Relaxed structures: MgBi2O6

In MgBi2O6, one Mg atom in 4 was replaced by P or Nb. All runs used one cell of 36 atoms, in which the atoms and the lattice relaxed.

MgBi2O6 (P42/mnm), relaxed in HSEsol:
{"group": "P4_2/mnm", "cell": {"a": 4.79, "c": 9.634}, "sites": [["Bi", "4e", 0, 0, 0.333], ["Mg", "2a", 0, 0, 0], ["O", "4g", 0.195, 0.195, 0.5], ["O", "8j", 0.1936, 0.1936, 0.167]]}

P substituting for Mg in MgBi2O6 (P42/mnm), 1 in 4, relaxed in r2SCAN:
36
Lattice="-4.7983 -4.7988 0 5.0152 -5.0156 0 -0.1084 4.9072 9.8458" pbc="T T T"
O 3.959 -3.963 1.35
O 1.09 -5.888 1.549
Bi -2.365 -2.435 1.629
Bi 2.404 -2.405 1.636
O -0.802 -3.998 1.667
O 0.972 -0.968 1.855
Bi 0.193 -4.993 3.191
O -1.275 -6.514 3.258
O 1.712 -3.522 3.259
O -3.377 -3.293 3.319
O -1.504 -1.424 3.318
Bi 0.05 -0.051 3.417
O -0.815 -3.986 4.826
O 1.131 -5.929 4.851
Mg 2.551 -2.552 4.907
Mg -2.356 -2.444 4.924
O 1.022 -1.021 4.98
O -0.924 0.922 5.004
Bi 0.158 -4.958 6.414
O 1.53 -3.402 6.512
O 3.403 -1.533 6.512
O -1.383 -1.607 6.572
Bi 0.085 -0.086 6.639
O 1.604 1.385 6.572
O -3.935 -0.86 7.975
Bi 2.542 -2.543 8.202
Bi -2.503 -2.297 8.195
O -0.91 0.909 8.163
O 0.982 -0.981 8.281
O -0.948 -3.854 8.481
P -0.357 -4.444 9.838
O -1.569 -1.346 9.838
Mg -0.004 0.003 9.838
O -3.918 1.053 9.838
O 1.343 1.57 9.838
O -1.051 3.916 9.838

P substituting for Mg in MgBi2O6 (P42/mnm), 1 in 4, relaxed in HSE06:
36
Lattice="-4.7889 -4.79 0 5.0202 -5.0213 0 -0.1157 4.9057 9.7743" pbc="T T T"
O 3.95 -3.951 1.348
O 1.099 -5.89 1.561
Bi -2.363 -2.427 1.62
Bi 2.409 -2.41 1.623
O -0.803 -3.989 1.666
O 0.985 -0.984 1.853
O -1.277 -6.49 3.222
Bi 0.191 -4.981 3.165
O 1.697 -3.512 3.222
O -3.364 -3.311 3.288
O -1.477 -1.428 3.287
Bi 0.074 -0.075 3.395
O 1.134 -5.921 4.792
O -0.789 -4.006 4.809
Mg 2.559 -2.56 4.87
Mg -2.346 -2.444 4.889
O 1.018 -1.016 4.967
O -0.904 0.9 4.95
Bi 0.19 -4.98 6.364
O 1.541 -3.427 6.472
O -1.392 -1.585 6.537
O 3.428 -1.543 6.472
O 1.581 1.394 6.537
Bi 0.075 -0.076 6.594
O -3.92 -0.869 7.906
Bi 2.541 -2.542 8.14
Bi -2.496 -2.294 8.136
O -0.919 0.916 8.094
O 0.984 -0.984 8.198
O -0.954 -3.836 8.412
P -0.367 -4.423 9.767
O -1.574 -1.353 9.767
Mg -0.003 0.002 9.767
O -3.938 1.073 9.767
O 1.351 1.575 9.767
O -1.073 3.939 9.767

Nb substituting for Mg in MgBi2O6 (P42/mnm), 1 in 4, spin-polarized, relaxed in r2SCAN:
36
Lattice="-4.9069 -4.9069 0 4.8896 -4.8896 0 0.0086 4.8983 9.9636" pbc="T T T"
Mg -0.019 -4.895 0.023
Nb 4.88 -4.886 0.023
O 3.941 -3.948 1.352
O 0.929 -0.936 1.352
O 0.929 -5.843 1.612
O -0.967 -3.947 1.612
Bi 2.435 -2.442 1.616
Bi -2.464 -2.45 1.754
O -1.548 -6.424 3.269
Bi -0.019 -4.895 3.275
O -3.373 -3.36 3.344
O 1.51 -3.366 3.269
O -1.554 -1.541 3.344
Bi -0.01 0.003 3.525
O 0.939 -5.853 4.955
O -0.977 -3.937 4.955
Mg -2.464 -2.45 4.99
Mg 2.435 -2.442 5.012
O 0.967 -0.974 5.18
O -0.987 0.98 5.18
Bi -0.019 -4.895 6.565
O 1.472 -3.404 6.668
O -1.529 -1.516 6.705
O 3.397 -1.479 6.668
O 1.509 1.522 6.705
Bi -0.01 0.003 6.752
Bi -2.464 -2.45 8.318
Bi 2.435 -2.442 8.274
O -0.926 -3.988 8.367
O -4.001 -0.913 8.367
O 0.941 -0.947 8.387
O -0.961 0.954 8.387
O -1.501 -1.488 9.949
O 1.481 1.494 9.949
O 1.447 -3.43 9.959
O 3.423 -1.454 9.959

Nb substituting for Mg in MgBi2O6 (P42/mnm), 1 in 4, spin-polarized, relaxed in PBEsol:
36
Lattice="-4.9002 -4.9002 0 4.8933 -4.8933 0 0.0035 4.8967 9.9865" pbc="T T T"
Mg -0.014 -4.894 0.02
Nb 4.883 -4.89 0.022
O 3.956 -3.963 1.392
O 0.917 -0.924 1.392
O 0.932 -5.839 1.616
O -0.959 -3.948 1.616
Bi 2.437 -2.443 1.626
Bi -2.46 -2.447 1.744
O -1.541 -6.421 3.291
Bi -0.014 -4.894 3.289
O 1.514 -3.366 3.291
O -3.374 -3.361 3.356
O -1.546 -1.533 3.356
Bi -0.01 0.003 3.507
O 0.95 -5.857 4.961
O -0.977 -3.93 4.961
Mg -2.46 -2.447 5.011
Mg 2.437 -2.443 5.012
O 0.967 -0.974 5.159
O -0.987 0.98 5.159
Bi -0.014 -4.894 6.578
O 1.483 -3.397 6.668
O -1.53 -1.517 6.71
O 3.39 -1.49 6.668
O 1.51 1.523 6.71
Bi -0.01 0.003 6.751
Bi -2.46 -2.447 8.346
Bi 2.437 -2.443 8.289
O -0.917 -3.99 8.416
O -4.004 -0.903 8.416
O 0.937 -0.944 8.402
O -0.957 0.95 8.402
O 1.443 -3.437 9.983
O -1.495 -1.481 9.979
O 3.43 -1.45 9.983
O 1.474 1.488 9.979

Nb substituting for Mg in MgBi2O6 (P42/mnm), 1 in 4, spin-polarized, relaxed in r2SCAN+D3(BJ)-ATM:
36
Lattice="-4.894 -4.894 0 4.8753 -4.8753 0 0.0094 4.8846 9.9476" pbc="T T T"
Mg -0.019 -4.881 0.022
Nb 4.865 -4.872 0.022
O 3.93 -3.937 1.356
O 0.925 -0.932 1.356
O 0.926 -5.827 1.607
O -0.964 -3.936 1.607
Bi 2.428 -2.434 1.616
Bi -2.457 -2.444 1.75
O -1.544 -6.406 3.268
Bi -0.019 -4.881 3.271
O -3.364 -3.351 3.34
O 1.505 -3.357 3.268
O -1.55 -1.537 3.34
Bi -0.01 0.003 3.516
O 0.938 -5.839 4.947
O -0.977 -3.924 4.947
Mg -2.457 -2.444 4.983
Mg 2.428 -2.434 5.003
O 0.966 -0.973 5.17
O -0.986 0.98 5.17
Bi -0.019 -4.881 6.553
O 1.468 -3.394 6.656
O -1.525 -1.511 6.692
O 3.387 -1.475 6.656
Bi -0.01 0.003 6.738
O 1.504 1.518 6.692
Bi -2.457 -2.444 8.305
Bi 2.428 -2.434 8.26
O -0.924 -3.977 8.353
O -3.99 -0.911 8.353
O 0.938 -0.945 8.375
O -0.958 0.951 8.375
O 1.442 -3.42 9.942
O -1.496 -1.482 9.934
O 3.413 -1.449 9.942
O 1.475 1.489 9.934

Nb substituting for Mg in MgBi2O6 (P42/mnm), 1 in 4, spin-polarized, relaxed in HSEsol:
36
Lattice="-4.8674 -4.8674 0 4.8377 -4.8377 0 0.0148 4.8525 9.8284" pbc="T T T"
O 1.422 -8.24 0.004
O 3.366 -6.296 0.004
Mg -0.025 -4.849 0.026
Nb 4.828 -4.835 0.016
O 3.888 -3.895 1.297
O 0.929 -0.936 1.297
O 0.917 -5.791 1.603
O -0.967 -3.908 1.603
Bi 2.409 -2.416 1.589
Bi -2.444 -2.431 1.749
O -1.537 -6.361 3.199
Bi -0.025 -4.849 3.227
O 1.487 -3.337 3.199
O -3.337 -3.324 3.295
O -1.55 -1.537 3.295
Bi -0.01 0.003 3.477
O 0.913 -5.787 4.889
O -0.962 -3.912 4.889
Mg -2.444 -2.431 4.911
Mg 2.409 -2.416 4.954
O 0.954 -0.961 5.135
O -0.974 0.967 5.135
Bi -0.025 -4.849 6.479
O 1.442 -3.382 6.602
O -1.512 -1.499 6.634
O 3.376 -1.449 6.602
O 1.492 1.505 6.634
Bi -0.01 0.003 6.668
O -0.924 -3.95 8.227
Bi -2.444 -2.431 8.201
Bi 2.409 -2.416 8.172
O -3.963 -0.911 8.227
O 0.937 -0.944 8.268
O -0.957 0.95 8.268
O -1.499 -1.485 9.809
O 1.479 1.492 9.809

Nb substituting for Mg in MgBi2O6 (P42/mnm), 1 in 4, spin-polarized, relaxed in HSE06:
36
Lattice="-4.9091 -4.9091 0 4.8817 -4.8817 0 0.0137 4.8954 9.8815" pbc="T T T"
O 1.437 -8.313 0.005
O 3.397 -6.353 0.005
Mg -0.024 -4.892 0.028
Nb 4.872 -4.879 0.02
O 3.924 -3.931 1.291
O 0.938 -0.945 1.291
O 0.927 -5.843 1.615
O -0.974 -3.942 1.615
Bi 2.431 -2.438 1.594
Bi -2.465 -2.451 1.763
O -1.551 -6.419 3.212
Bi -0.024 -4.892 3.244
O 1.503 -3.365 3.212
O -3.366 -3.353 3.314
O -1.563 -1.55 3.314
Bi -0.01 0.003 3.502
O 0.919 -5.835 4.919
O -0.967 -3.949 4.919
Mg -2.465 -2.451 4.935
Mg 2.431 -2.438 4.984
O 0.96 -0.967 5.165
O -0.98 0.973 5.165
Bi -0.024 -4.892 6.518
O 1.456 -3.413 6.637
O 3.406 -1.463 6.637
O -1.526 -1.512 6.671
Bi -0.01 0.003 6.708
O 1.505 1.519 6.671
Bi -2.465 -2.451 8.242
Bi 2.431 -2.438 8.217
O -0.93 -3.986 8.271
O 0.945 -0.952 8.312
O -3.999 -0.917 8.271
O -0.965 0.958 8.312
O -1.514 -1.501 9.86
O 1.494 1.507 9.86
